Relaxed structures from a DFT study of Sn on Te's site in GeTe (R3m)

They can include metastable forms and reference structures, such as a clean host or a free molecule. Learned potentials proposed many of the starting structures, and made any amorphous part.

A periodic cell (Ge25SnTe24, charge -2), relaxed in r2SCAN+rVV10 with forces of up to 0.14 eV/Å left:
50
Lattice="0 0 -10.8076 10.4285 6.0209 -3.6025 0 -12.0418 -3.6025" pbc="T T T"
Ge 8.384 -4.888 -14.364
Ge 10.408 -1.165 -14.447
Te 2.101 -6.016 -12.955
Te 4.181 -2.388 -12.964
Te 6.288 1.226 -12.972
Te 8.383 4.839 -12.961
Te 0.025 -9.622 -12.941
Te 6.252 -6.019 -12.93
Te 8.364 -2.402 -12.947
Ge 8.524 -7.116 -11
Ge 10.423 -3.755 -10.957
Ge 2.064 -3.599 -10.871
Ge 6.205 -3.596 -10.923
Ge 4.135 -0.026 -10.867
Ge 8.331 -0.02 -10.856
Ge 6.202 3.582 -10.859
Ge 4.178 -7.265 -10.85
Ge 10.38 3.685 -10.76
Te 4.191 -4.806 -9.369
Te 8.36 -4.795 -9.368
Te 4.186 2.417 -9.366
Te 2.088 -8.42 -9.329
Te 0.017 -4.776 -9.335
Te 2.107 -1.188 -9.339
Te 6.272 -1.191 -9.345
Te 8.339 2.405 -9.322
Sn 10.426 6.02 -9.263
Ge 2.051 -6.028 -7.257
Ge 6.26 -6.036 -7.277
Ge 10.423 -6.022 -7.29
Ge 8.345 -2.441 -7.268
Ge 10.415 1.156 -7.321
Ge 4.196 -2.449 -7.248
Ge 6.231 1.226 -7.245
Ge 1.976 1.141 -7.15
Te 0.025 -7.222 -5.755
Te 4.202 -7.21 -5.766
Te 8.367 0.01 -5.768
Te 2.101 -3.593 -5.745
Te 6.303 -3.62 -5.73
Te 4.184 -0.004 -5.731
Te 6.265 3.618 -5.726
Ge 1.955 -1.134 -3.757
Ge 2.042 -8.452 -3.666
Ge 4.143 -4.819 -3.659
Ge 6.229 -1.23 -3.655
Ge 4.214 2.432 -3.735
Ge 8.333 2.417 -3.679
Te 0.024 -2.399 -2.163
Te 2.122 1.225 -2.166

A periodic cell (Ge25SnTe24), relaxed in r2SCAN+rVV10:
50
Lattice="0 0 -10.8076 10.4285 6.0209 -3.6025 0 -12.0418 -3.6025" pbc="T T T"
Te 8.312 -7.231 -16.511
Te 10.389 -3.613 -16.525
Ge 6.39 -8.345 -14.536
Ge 10.42 -1.156 -14.457
Ge 8.398 -4.794 -14.402
Te 6.255 -5.99 -12.981
Te 4.141 -2.389 -12.956
Te 4.096 -9.665 -12.912
Te 2.079 -6.009 -12.945
Te 8.355 -2.381 -12.944
Te 6.211 1.205 -12.928
Te 10.42 1.227 -12.929
Sn 10.224 -6.126 -12.755
Ge 2.288 -10.711 -10.989
Ge 4.181 -7.167 -10.867
Ge 10.374 -3.781 -10.92
Ge 2.065 -3.623 -10.851
Ge 6.202 -3.571 -10.923
Ge 4.127 -0.052 -10.855
Ge 8.333 -0.013 -10.84
Ge 8.403 -7.174 -10.737
Te 2.128 -8.376 -9.392
Te 4.175 -4.784 -9.362
Te 10.418 -1.218 -9.351
Te 8.362 2.414 -9.381
Te 6.281 -8.401 -9.346
Te 8.315 -4.791 -9.325
Te 2.055 -1.216 -9.322
Te 6.249 -1.192 -9.343
Ge 4.199 -2.422 -7.258
Ge 6.305 1.199 -7.266
Ge 10.425 1.153 -7.319
Ge 4.11 -9.659 -7.228
Ge 2.041 -6.013 -7.226
Ge 6.215 -6.029 -7.218
Ge 8.311 -2.405 -7.245
Ge 0.041 -2.349 -7.202
Te 4.228 0.027 -5.792
Te 8.362 0.009 -5.754
Te 2.047 -10.849 -5.707
Te 4.136 -7.247 -5.724
Te 2.104 -3.594 -5.743
Te 6.261 -3.613 -5.721
Te 10.423 3.599 -5.724
Ge 1.898 -1.15 -3.72
Ge 0.008 -12.028 -3.641
Ge 2.008 -8.427 -3.649
Ge 4.142 -4.801 -3.638
Ge 6.229 -1.23 -3.624
Ge 8.308 2.394 -3.618

A periodic cell (Ge25SnTe24, charge +2), relaxed in r2SCAN+rVV10:
50
Lattice="0 0 -10.8076 10.4285 6.0209 -3.6025 0 -12.0418 -3.6025" pbc="T T T"
Ge 6.362 -8.363 -14.532
Ge 8.347 -4.73 -14.388
Te 6.268 -5.977 -12.981
Te 4.129 -2.361 -12.976
Te 8.376 -2.349 -12.983
Te 6.243 1.2 -12.952
Te 8.326 4.804 -12.959
Te 0.008 -9.631 -12.942
Te 2.086 -6.013 -12.944
Sn 10.268 -6.106 -12.848
Ge 2.314 -10.704 -11.035
Ge 0.024 -7.176 -10.88
Ge 4.178 -7.17 -10.886
Ge 10.334 -3.723 -10.902
Ge 2.076 -3.622 -10.861
Ge 6.198 -3.617 -10.875
Ge 4.143 -0.045 -10.862
Ge 8.299 -0.02 -10.823
Te 2.153 -8.389 -9.412
Te 0.008 -4.775 -9.351
Te 4.173 -4.782 -9.361
Te 8.384 2.41 -9.375
Te 8.309 -4.797 -9.323
Te 2.094 -1.208 -9.333
Te 6.262 -1.206 -9.334
Te 4.14 2.39 -9.316
Ge 2.061 -6.059 -7.26
Ge 6.244 -6.042 -7.26
Ge 4.223 -2.411 -7.275
Ge 8.334 -2.416 -7.258
Ge 6.308 1.177 -7.285
Ge 10.395 1.151 -7.279
Ge 4.114 -9.663 -7.235
Ge 0.076 -2.431 -7.189
Ge 8.382 4.835 -7.147
Te 0.017 -7.278 -5.76
Te 2.148 -3.611 -5.773
Te 4.239 0.037 -5.805
Te 8.375 -0.016 -5.758
Te 6.296 3.634 -5.775
Te 2.073 -10.84 -5.721
Te 4.16 -7.232 -5.746
Te 6.301 -3.632 -5.747
Te 10.426 3.574 -5.716
Ge 2.031 -8.43 -3.665
Ge 1.942 -1.226 -3.684
Ge 6.207 -1.202 -3.663
Ge 8.321 2.403 -3.656
Ge 4.122 -4.835 -3.627
Ge 0.026 0.009 -0.032

A periodic cell (Ge25SnTe24, charge -1, net moment 1 μB), relaxed in r2SCAN+rVV10 with forces of up to 0.12 eV/Å left:
50
Lattice="0 0 -10.8076 10.4285 6.0209 -3.6025 0 -12.0418 -3.6025" pbc="T T T"
Te 8.356 -7.206 -16.541
Ge 6.216 -8.442 -14.457
Ge 10.414 -1.157 -14.45
Ge 8.372 -4.853 -14.374
Te 4.162 -9.625 -12.95
Te 6.242 -6 -12.953
Te 4.154 -2.382 -12.954
Te 8.349 -2.392 -12.959
Te 0.005 -9.618 -12.928
Te 2.08 -6.007 -12.941
Sn 10.391 -6.03 -12.877
Te 6.25 1.224 -12.947
Ge 4.186 -7.217 -10.877
Ge 10.382 -3.743 -10.917
Ge 6.202 -3.59 -10.909
Ge 8.412 -7.168 -10.844
Ge 2.068 -3.607 -10.845
Ge 4.139 -0.019 -10.848
Ge 8.329 -0.021 -10.835
Ge 10.398 3.675 -10.771
Ge 2 -10.874 -10.749
Te 2.11 -8.403 -9.38
Te 4.182 -4.8 -9.364
Te 6.264 -8.411 -9.337
Te 0 -4.782 -9.319
Te 8.334 -4.793 -9.346
Te 2.088 -1.19 -9.326
Te 6.258 -1.193 -9.332
Te 8.341 2.406 -9.346
Ge 4.151 -9.636 -7.259
Ge 10.414 -6.016 -7.252
Ge 4.195 -2.429 -7.25
Ge 6.264 1.228 -7.273
Ge 10.409 1.168 -7.308
Ge 2.048 -6.016 -7.247
Ge 6.252 -6.027 -7.236
Ge 8.329 -2.415 -7.241
Te 2.093 -3.593 -5.756
Te 4.197 0.025 -5.78
Te 8.355 0.018 -5.763
Te 2.079 -10.828 -5.731
Te 0.006 -7.232 -5.745
Te 4.172 -7.223 -5.744
Te 6.277 -3.611 -5.713
Ge 1.935 -1.156 -3.715
Ge 2.041 -8.432 -3.646
Ge 4.132 -4.803 -3.639
Ge 6.228 -1.221 -3.645
Ge 8.326 2.423 -3.637
Te 0.001 -2.404 -2.143

A periodic cell (Ge25SnTe24, charge +1, net moment 1 μB), relaxed in r2SCAN+rVV10:
50
Lattice="0 0 -10.8076 10.4285 6.0209 -3.6025 0 -12.0418 -3.6025" pbc="T T T"
Te 8.31 -7.231 -16.532
Te 10.405 -3.608 -16.526
Ge 6.376 -8.352 -14.538
Ge 8.369 -4.761 -14.389
Te 6.259 -5.986 -12.977
Te 4.13 -2.377 -12.958
Te 8.357 -2.364 -12.96
Te 4.112 -9.654 -12.909
Te 2.074 -6.007 -12.937
Te 6.22 1.206 -12.936
Te 10.422 1.241 -12.935
Sn 10.235 -6.119 -12.789
Ge 2.297 -10.706 -11.008
Ge 0.003 -7.172 -10.862
Ge 4.171 -7.164 -10.869
Ge 10.35 -3.748 -10.899
Ge 6.193 -3.595 -10.894
Ge 4.133 -0.047 -10.851
Ge 2.063 -3.617 -10.85
Ge 8.313 -0.015 -10.829
Ge 8.378 -7.191 -10.736
Te 2.133 -8.38 -9.399
Te 6.278 -8.403 -9.355
Te 4.164 -4.779 -9.357
Te 10.424 -1.234 -9.353
Te 8.367 2.414 -9.376
Te 8.304 -4.795 -9.316
Te 2.069 -1.209 -9.324
Te 6.252 -1.2 -9.335
Ge 4.208 -2.413 -7.264
Ge 6.301 1.19 -7.269
Ge 10.402 1.157 -7.291
Ge 4.108 -9.657 -7.226
Ge 2.045 -6.035 -7.238
Ge 6.223 -6.03 -7.231
Ge 0.055 -2.389 -7.188
Ge 8.318 -2.408 -7.243
Te 2.122 -3.602 -5.757
Te 4.228 0.035 -5.795
Te 8.36 -0.001 -5.751
Te 2.052 -10.846 -5.707
Te 4.14 -7.239 -5.729
Te 6.274 -3.616 -5.728
Te 10.417 3.59 -5.717
Ge 1.919 -1.186 -3.697
Ge 0.015 -12.023 -3.635
Ge 2.013 -8.422 -3.646
Ge 4.13 -4.818 -3.624
Ge 6.213 -1.215 -3.635
Ge 8.31 2.404 -3.631

A periodic cell (Ge25SnTe24), relaxed in r2SCAN+rVV10:
50
Lattice="0 0 -10.8076 10.4285 6.0209 -3.6025 0 -12.0418 -3.6025" pbc="T T T"
Te 10.411 -3.664 -16.553
Ge 10.42 -1.198 -14.482
Ge 8.403 -4.849 -14.414
Te 2.086 -6.054 -12.978
Te 6.257 -6.033 -13.009
Te 4.156 -2.433 -12.987
Te 8.361 -2.431 -12.97
Te 6.227 1.164 -12.965
Te 8.329 4.771 -12.937
Ge 6.207 -3.613 -10.95
Ge 6.376 3.658 -10.958
Ge 4.177 -7.206 -10.895
Ge 10.378 -3.804 -10.943
Ge 2.075 -3.664 -10.874
Ge 4.128 -0.094 -10.887
Ge 8.33 -0.059 -10.874
Te 2.133 -8.428 -9.419
Te 0.001 -4.838 -9.355
Te 4.187 -4.832 -9.383
Te 6.26 -1.24 -9.375
Te 4.124 2.346 -9.354
Te 8.356 2.357 -9.406
Te 8.327 -4.828 -9.339
Te 2.064 -1.258 -9.349
Sn 10.18 5.842 -9.134
Ge 2.314 1.309 -7.454
Ge 2.05 -6.053 -7.263
Ge 4.197 -2.462 -7.277
Ge 8.322 -2.441 -7.266
Ge 10.426 1.12 -7.346
Ge 6.297 1.151 -7.288
Ge 6.231 -6.064 -7.248
Ge 0.018 -2.389 -7.21
Ge 8.412 4.829 -7.128
Te 0.001 -7.294 -5.787
Te 4.152 -7.288 -5.757
Te 6.273 -3.653 -5.753
Te 2.106 -3.645 -5.769
Te 4.224 -0.017 -5.806
Te 8.366 -0.03 -5.78
Te 6.282 3.59 -5.765
Ge 1.901 -1.175 -3.754
Ge 2.013 -8.464 -3.686
Ge 4.144 -4.845 -3.673
Ge 6.235 -1.27 -3.653
Ge 4.12 2.345 -3.657
Ge 8.317 2.363 -3.648
Te 0.007 -2.469 -2.148
Te 2.055 1.158 -2.136
Ge 0.009 -0.026 -0.064

A periodic cell (Ge50SnTe49, charge -2), relaxed in r2SCAN+rVV10:
100
Lattice="10.4285 -6.0209 -7.205 0 12.0418 -7.205 10.4285 6.0209 7.205" pbc="T T T"
Ge 10.432 3.665 -10.714
Ge 8.44 7.104 -10.746
Ge 12.423 7.104 -10.74
Te 10.424 -1.14 -9.353
Te 6.242 6.081 -9.364
Te 14.61 6.08 -9.366
Te 4.171 9.683 -9.362
Te 8.337 9.68 -9.368
Te 12.517 9.682 -9.368
Te 16.679 9.683 -9.364
Te 8.33 2.454 -9.342
Te 12.522 2.457 -9.34
Sn 10.424 6.034 -9.236
Ge 10.43 8.199 -7.361
Ge 8.5 4.828 -7.308
Ge 12.343 4.836 -7.314
Ge 10.431 1.141 -7.233
Ge 6.259 8.36 -7.24
Ge 14.605 8.361 -7.24
Ge 4.156 11.985 -7.225
Ge 8.369 11.978 -7.239
Ge 12.496 11.981 -7.24
Ge 16.709 11.984 -7.225
Te 8.337 0.051 -5.761
Te 12.514 0.054 -5.761
Te 6.258 3.671 -5.771
Te 14.59 3.671 -5.767
Te 4.165 7.273 -5.769
Te 8.35 7.276 -5.774
Te 12.499 7.275 -5.775
Te 16.686 7.273 -5.767
Te 6.253 10.893 -5.769
Te 10.428 10.892 -5.756
Te 14.598 10.895 -5.768
Te 10.428 -3.568 -5.743
Te 10.424 3.664 -5.74
Te 2.077 10.895 -5.749
Te 18.774 10.893 -5.746
Ge 4.196 2.375 -3.673
Ge 16.665 2.38 -3.682
Ge 6.249 5.951 -3.651
Ge 14.613 5.951 -3.655
Ge 10.432 13.151 -3.717
Ge 6.264 -1.275 -3.643
Ge 10.434 -1.276 -3.636
Ge 14.601 -1.275 -3.645
Ge 8.329 2.357 -3.64
Ge 12.533 2.355 -3.64
Ge 2.086 5.982 -3.624
Ge 10.432 5.989 -3.644
Ge 18.778 5.98 -3.626
Ge 4.172 9.583 -3.618
Ge 8.35 9.596 -3.637
Ge 12.513 9.591 -3.637
Ge 16.69 9.583 -3.616
Ge 6.254 13.188 -3.648
Ge 14.61 13.188 -3.648
Te 2.089 1.266 -2.164
Te 6.253 1.263 -2.169
Te 10.423 1.265 -2.164
Te 14.601 1.264 -2.172
Te 18.76 1.268 -2.168
Te 4.165 4.88 -2.168
Te 8.341 4.878 -2.173
Te 12.512 4.878 -2.172
Te 16.683 4.877 -2.169
Te 6.256 8.479 -2.166
Te 10.425 8.498 -2.159
Te 14.595 8.478 -2.165
Te 8.351 12.102 -2.183
Te 12.505 12.097 -2.183
Te 10.425 15.71 -2.16
Ge 2.078 3.539 -0.02
Ge 18.789 3.534 -0.023
Ge 6.233 3.553 -0.047
Ge 10.433 3.561 -0.047
Ge 14.63 3.552 -0.049
Ge 4.175 7.207 -0.021
Ge 8.346 7.187 -0.02
Ge 12.52 7.189 -0.02
Ge 16.689 7.201 -0.026
Ge 6.233 10.759 -0.024
Ge 10.434 10.836 -0.018
Ge 14.63 10.761 -0.027
Ge 8.36 14.408 -0.024
Ge 12.503 14.408 -0.024
Ge 10.43 17.993 -0.037
Te 4.173 2.463 1.442
Te 8.337 2.48 1.426
Te 12.513 2.482 1.425
Te 16.677 2.462 1.442
Te 6.256 6.083 1.447
Te 14.594 6.084 1.446
Te 8.35 9.697 1.446
Te 12.504 9.698 1.447
Te 10.427 6.082 1.453
Te 10.426 13.31 1.461
Ge 8.349 4.768 3.576
Ge 12.514 4.766 3.576
Ge 10.431 8.372 3.576

A periodic cell (Ge50SnTe49, charge -1, net moment 1 μB), relaxed in r2SCAN+rVV10:
100
Lattice="10.4285 -6.0209 -7.205 0 12.0418 -7.205 10.4285 6.0209 7.205" pbc="T T T"
Ge 10.428 3.658 -10.75
Ge 8.391 7.11 -10.703
Ge 12.465 7.109 -10.726
Te 10.423 -1.148 -9.364
Te 8.336 2.456 -9.362
Te 12.509 2.458 -9.363
Te 6.24 6.078 -9.366
Te 14.608 6.078 -9.372
Te 4.154 9.683 -9.373
Te 8.33 9.674 -9.369
Te 12.519 9.677 -9.37
Te 16.688 9.685 -9.376
Sn 10.439 6.021 -9.259
Ge 10.431 8.211 -7.377
Ge 8.399 4.802 -7.285
Ge 12.459 4.806 -7.266
Ge 10.428 1.154 -7.229
Ge 6.254 8.37 -7.242
Ge 14.604 8.37 -7.242
Ge 4.156 11.985 -7.231
Ge 8.361 11.981 -7.232
Ge 12.497 11.98 -7.235
Ge 16.7 11.984 -7.23
Te 10.427 -3.575 -5.759
Te 8.335 0.051 -5.763
Te 12.51 0.05 -5.761
Te 6.259 3.659 -5.767
Te 10.425 3.665 -5.757
Te 14.59 3.66 -5.762
Te 4.159 7.274 -5.768
Te 8.345 7.273 -5.795
Te 12.507 7.275 -5.787
Te 16.685 7.276 -5.769
Te 2.079 10.888 -5.758
Te 6.251 10.891 -5.77
Te 10.424 10.889 -5.758
Te 14.595 10.89 -5.772
Te 18.768 10.884 -5.758
Ge 4.165 2.357 -3.659
Ge 16.691 2.357 -3.656
Ge 6.252 5.961 -3.657
Ge 10.431 5.985 -3.651
Ge 14.603 5.958 -3.654
Ge 10.429 13.139 -3.729
Ge 6.268 13.196 -3.652
Ge 14.586 13.195 -3.654
Ge 6.249 -1.278 -3.647
Ge 10.431 -1.291 -3.647
Ge 14.605 -1.27 -3.647
Ge 8.339 2.349 -3.64
Ge 12.515 2.353 -3.64
Ge 2.086 5.982 -3.633
Ge 18.772 5.978 -3.634
Ge 4.164 9.575 -3.635
Ge 8.348 9.585 -3.645
Ge 12.512 9.586 -3.646
Ge 16.694 9.574 -3.635
Te 10.422 1.246 -2.171
Te 2.076 1.259 -2.159
Te 6.245 1.255 -2.177
Te 14.6 1.263 -2.176
Te 18.767 1.258 -2.157
Te 4.168 4.869 -2.181
Te 8.341 4.876 -2.183
Te 12.508 4.874 -2.178
Te 16.68 4.867 -2.181
Te 6.251 8.481 -2.172
Te 10.428 8.489 -2.164
Te 14.598 8.479 -2.172
Te 8.35 12.091 -2.189
Te 12.499 12.091 -2.189
Te 10.424 15.7 -2.176
Ge 14.629 3.548 -0.052
Ge 6.23 3.55 -0.056
Ge 2.069 3.543 -0.029
Ge 18.792 3.541 -0.029
Ge 10.427 3.561 -0.049
Ge 4.159 7.188 -0.04
Ge 8.335 7.183 -0.038
Ge 12.524 7.181 -0.033
Ge 16.694 7.184 -0.04
Ge 6.25 10.776 -0.032
Ge 10.427 10.832 -0.031
Ge 14.607 10.773 -0.028
Ge 8.356 14.408 -0.034
Ge 12.502 14.406 -0.031
Ge 10.427 17.983 -0.038
Te 4.163 2.456 1.437
Te 8.327 2.475 1.419
Te 12.519 2.477 1.424
Te 16.689 2.451 1.439
Te 6.24 6.078 1.428
Te 10.425 6.081 1.428
Te 14.605 6.071 1.436
Te 8.337 9.689 1.436
Te 12.505 9.688 1.437
Te 10.425 13.299 1.448
Ge 8.353 4.766 3.566
Ge 12.504 4.765 3.565
Ge 10.427 8.379 3.578

A periodic cell (Ge50SnTe49), relaxed in r2SCAN+rVV10 with forces of up to 0.15 eV/Å left:
100
Lattice="10.4285 -6.0209 -7.205 0 12.0418 -7.205 10.4285 6.0209 7.205" pbc="T T T"
Ge 10.436 3.647 -10.802
Ge 8.34 7.128 -10.693
Ge 12.507 7.131 -10.679
Te 10.442 -1.14 -9.365
Te 8.361 2.466 -9.389
Te 12.515 2.465 -9.398
Te 6.253 6.075 -9.385
Te 14.621 6.084 -9.387
Te 4.164 9.694 -9.384
Te 8.337 9.684 -9.374
Te 12.546 9.689 -9.383
Te 16.715 9.701 -9.383
Sn 10.448 6.023 -9.326
Ge 10.442 8.223 -7.409
Ge 8.349 4.814 -7.263
Ge 12.533 4.81 -7.25
Ge 14.626 8.376 -7.255
Ge 10.442 1.191 -7.219
Ge 6.268 8.378 -7.248
Ge 4.179 11.991 -7.236
Ge 8.376 11.988 -7.226
Ge 12.513 11.99 -7.225
Ge 16.706 11.995 -7.235
Te 10.448 -3.563 -5.77
Te 8.357 0.066 -5.76
Te 12.525 0.071 -5.762
Te 6.287 3.665 -5.756
Te 10.437 3.69 -5.766
Te 14.598 3.662 -5.758
Te 4.175 7.283 -5.773
Te 8.36 7.278 -5.809
Te 12.522 7.285 -5.813
Te 16.706 7.275 -5.775
Te 2.097 10.886 -5.768
Te 6.27 10.891 -5.776
Te 10.441 10.885 -5.753
Te 14.612 10.893 -5.775
Te 18.782 10.887 -5.769
Ge 10.439 -1.291 -3.665
Ge 14.636 -1.25 -3.655
Ge 6.275 5.971 -3.657
Ge 14.614 5.969 -3.651
Ge 4.173 9.575 -3.663
Ge 8.357 9.581 -3.652
Ge 16.71 9.563 -3.661
Ge 10.442 13.13 -3.745
Ge 6.3 13.213 -3.667
Ge 14.584 13.206 -3.671
Ge 6.255 -1.252 -3.646
Ge 4.173 2.364 -3.639
Ge 8.367 2.361 -3.634
Ge 12.516 2.36 -3.631
Ge 16.722 2.364 -3.633
Ge 2.102 5.991 -3.645
Ge 10.441 5.993 -3.65
Ge 18.789 5.993 -3.641
Ge 12.529 9.583 -3.649
Te 10.439 1.247 -2.169
Te 6.26 1.271 -2.171
Te 14.621 1.27 -2.171
Te 4.182 4.877 -2.187
Te 8.362 4.882 -2.186
Te 12.524 4.88 -2.18
Te 16.701 4.877 -2.184
Te 6.258 8.486 -2.182
Te 10.442 8.49 -2.169
Te 14.62 8.483 -2.181
Te 8.365 12.088 -2.2
Te 12.518 12.091 -2.202
Te 10.436 15.704 -2.175
Te 2.095 1.273 -2.149
Te 18.794 1.274 -2.147
Ge 14.648 3.558 -0.05
Ge 10.444 17.983 -0.051
Ge 2.083 3.569 -0.026
Ge 6.228 3.554 -0.042
Ge 10.44 3.571 -0.046
Ge 18.819 3.564 -0.025
Ge 4.17 7.194 -0.047
Ge 8.342 7.185 -0.041
Ge 12.54 7.18 -0.047
Ge 16.717 7.193 -0.044
Ge 6.282 10.792 -0.037
Ge 10.445 10.834 -0.044
Ge 14.61 10.796 -0.029
Ge 8.365 14.406 -0.041
Ge 12.517 14.417 -0.04
Te 4.164 2.459 1.444
Te 8.338 2.485 1.425
Te 12.543 2.486 1.424
Te 16.732 2.461 1.449
Te 6.245 6.082 1.421
Te 10.439 6.085 1.406
Te 14.634 6.077 1.421
Te 8.346 9.684 1.433
Te 12.54 9.686 1.424
Te 10.443 13.297 1.43
Ge 8.38 4.78 3.57
Ge 12.505 4.78 3.573
Ge 10.447 8.409 3.595

A periodic cell (Ge50SnTe49, charge -2), relaxed in r2SCAN+rVV10:
100
Lattice="10.4285 -6.0209 -7.205 0 12.0418 -7.205 10.4285 6.0209 7.205" pbc="T T T"
Ge 10.428 3.718 -10.732
Ge 8.445 7.169 -10.732
Ge 12.411 7.169 -10.731
Te 10.429 -1.197 -9.368
Te 8.34 2.409 -9.361
Te 12.516 2.41 -9.361
Te 6.255 6.025 -9.365
Te 14.603 6.023 -9.366
Te 4.173 9.633 -9.369
Te 8.344 9.642 -9.363
Te 12.513 9.642 -9.363
Te 16.688 9.633 -9.368
Sn 10.428 6.017 -9.235
Ge 8.486 4.891 -7.313
Ge 12.371 4.889 -7.31
Ge 10.429 8.216 -7.336
Ge 10.429 1.203 -7.233
Ge 6.255 8.429 -7.234
Ge 14.601 8.43 -7.234
Te 10.429 -3.625 -5.751
Te 8.34 0.001 -5.772
Te 12.517 -0.001 -5.772
Te 6.268 3.619 -5.777
Te 10.428 3.615 -5.764
Te 14.591 3.619 -5.777
Te 4.168 7.228 -5.776
Te 8.345 7.22 -5.771
Te 12.514 7.22 -5.769
Te 16.69 7.228 -5.776
Te 2.078 10.843 -5.752
Te 6.26 10.841 -5.773
Te 10.428 10.841 -5.764
Te 14.599 10.84 -5.771
Te 18.778 10.843 -5.753
Ge 4.203 2.427 -3.681
Ge 16.654 2.428 -3.68
Ge 10.429 13.187 -3.706
Ge 6.266 -1.211 -3.63
Ge 10.427 -1.207 -3.616
Ge 14.593 -1.213 -3.628
Ge 8.332 2.409 -3.637
Ge 12.525 2.41 -3.638
Ge 2.082 6.037 -3.629
Ge 6.25 6.007 -3.641
Ge 10.428 6.016 -3.629
Ge 14.607 6.006 -3.639
Ge 18.774 6.037 -3.629
Ge 4.169 9.636 -3.615
Ge 8.353 9.639 -3.642
Ge 12.505 9.639 -3.642
Ge 16.688 9.638 -3.613
Ge 6.245 13.242 -3.631
Ge 14.612 13.242 -3.63
Te 2.097 1.215 -2.171
Te 6.258 1.211 -2.177
Te 10.43 1.213 -2.168
Te 14.598 1.212 -2.176
Te 18.76 1.215 -2.171
Te 4.175 4.82 -2.176
Te 8.338 4.816 -2.17
Te 12.517 4.817 -2.17
Te 16.684 4.821 -2.174
Te 6.266 8.424 -2.172
Te 10.429 8.429 -2.17
Te 14.593 8.424 -2.171
Te 8.346 12.039 -2.183
Te 12.511 12.04 -2.183
Te 10.429 15.642 -2.176
Ge 4.153 0.005 -0.015
Ge 8.374 -0.006 -0.014
Ge 12.482 -0.007 -0.012
Ge 16.702 0.006 -0.015
Ge 2.075 3.594 -0.015
Ge 6.225 3.598 -0.031
Ge 10.428 3.616 -0.023
Ge 14.631 3.599 -0.031
Ge 18.781 3.594 -0.015
Ge 8.34 7.229 -0.024
Ge 12.516 7.228 -0.024
Ge 4.175 7.251 -0.022
Ge 16.681 7.252 -0.022
Ge 6.23 10.824 -0.022
Ge 14.626 10.823 -0.023
Ge 10.428 10.873 -0.035
Ge 8.361 14.467 -0.019
Ge 12.498 14.467 -0.02
Te 4.169 2.41 1.449
Te 8.339 2.422 1.435
Te 12.517 2.423 1.434
Te 16.688 2.411 1.45
Te 6.262 6.018 1.432
Te 10.428 6.025 1.44
Te 14.595 6.019 1.432
Te 8.348 9.638 1.43
Te 12.509 9.639 1.429
Te 10.43 13.25 1.448
Ge 8.354 4.819 3.58
Ge 12.504 4.819 3.58
Ge 10.429 8.425 3.578
Ge 10.428 6.012 7.164

A periodic cell (Ge25SnTe24, charge +1, net moment 1 μB), relaxed in HSE06:
50
Lattice="0 0 -10.8076 10.4285 6.0209 -3.6025 0 -12.0418 -3.6025" pbc="T T T"
Te 8.31 -7.232 -16.541
Te 10.396 -3.606 -16.535
Ge 6.386 -8.344 -14.534
Ge 8.352 -4.751 -14.392
Te 6.267 -5.987 -12.978
Te 4.14 -2.379 -12.957
Te 8.355 -2.363 -12.964
Te 10.415 1.236 -12.952
Te 4.107 -9.656 -12.912
Te 2.071 -6.012 -12.944
Te 6.219 1.2 -12.944
Sn 10.204 -6.137 -12.788
Ge 2.316 -10.691 -11.001
Ge 0.005 -7.179 -10.858
Ge 4.171 -7.159 -10.866
Ge 10.355 -3.734 -10.889
Ge 6.195 -3.592 -10.884
Ge 2.064 -3.62 -10.845
Ge 4.13 -0.048 -10.841
Ge 8.314 -0.011 -10.824
Ge 8.365 -7.198 -10.704
Te 2.142 -8.379 -9.397
Te 6.268 -8.408 -9.371
Te 4.171 -4.78 -9.359
Te 10.426 -1.226 -9.355
Te 8.367 2.422 -9.375
Te 8.312 -4.796 -9.33
Te 2.062 -1.215 -9.331
Te 6.25 -1.202 -9.34
Ge 4.205 -2.411 -7.256
Ge 6.306 1.191 -7.263
Ge 10.406 1.158 -7.283
Ge 4.113 -9.656 -7.216
Ge 2.044 -6.026 -7.234
Ge 6.225 -6.033 -7.229
Ge 0.051 -2.413 -7.189
Ge 8.318 -2.41 -7.243
Te 2.119 -3.602 -5.761
Te 4.232 0.044 -5.8
Te 8.367 -0.004 -5.758
Te 2.051 -10.844 -5.713
Te 4.136 -7.238 -5.739
Te 6.268 -3.62 -5.745
Te 10.419 3.597 -5.726
Ge 1.936 -1.189 -3.685
Ge 0.014 -12.018 -3.628
Ge 2.01 -8.425 -3.636
Ge 4.133 -4.816 -3.62
Ge 6.221 -1.217 -3.634
Ge 8.304 2.403 -3.629

A periodic cell (Ge25SnTe24), relaxed in HSE06:
50
Lattice="0 0 -10.8076 10.4285 6.0209 -3.6025 0 -12.0418 -3.6025" pbc="T T T"
Te 8.313 -7.229 -16.522
Te 10.381 -3.615 -16.534
Ge 6.405 -8.335 -14.536
Ge 10.421 -1.162 -14.452
Ge 8.381 -4.79 -14.405
Te 2.078 -6.012 -12.952
Te 6.264 -5.992 -12.982
Te 4.15 -2.396 -12.957
Te 4.089 -9.665 -12.914
Te 8.354 -2.382 -12.948
Te 6.209 1.205 -12.938
Te 10.415 1.224 -12.946
Sn 10.186 -6.147 -12.752
Ge 2.304 -10.7 -10.984
Ge 4.181 -7.16 -10.862
Ge 10.379 -3.781 -10.917
Ge 6.202 -3.57 -10.916
Ge 2.066 -3.627 -10.846
Ge 4.125 -0.056 -10.843
Ge 8.335 -0.007 -10.84
Ge 8.391 -7.182 -10.701
Te 2.138 -8.375 -9.393
Te 6.269 -8.406 -9.358
Te 4.18 -4.783 -9.363
Te 10.416 -1.209 -9.355
Te 8.361 2.422 -9.378
Te 8.323 -4.791 -9.337
Te 2.046 -1.224 -9.331
Te 6.254 -1.197 -9.349
Ge 6.309 1.2 -7.259
Ge 4.114 -9.656 -7.219
Ge 2.039 -6.005 -7.22
Ge 6.218 -6.03 -7.214
Ge 0.032 -2.369 -7.202
Ge 4.196 -2.42 -7.248
Ge 8.314 -2.406 -7.241
Te 4.234 0.038 -5.795
Te 8.367 0.007 -5.761
Te 2.047 -10.846 -5.713
Te 4.135 -7.248 -5.734
Te 2.102 -3.593 -5.745
Te 6.257 -3.613 -5.739
Ge 0.001 -4.869 -3.709
Ge 1.906 -1.145 -3.714
Ge 0.01 -12.021 -3.638
Ge 2 -8.426 -3.638
Ge 4.147 -4.802 -3.635
Ge 6.237 -1.234 -3.618
Ge 8.304 2.396 -3.614
Te 0 -2.415 -2.131
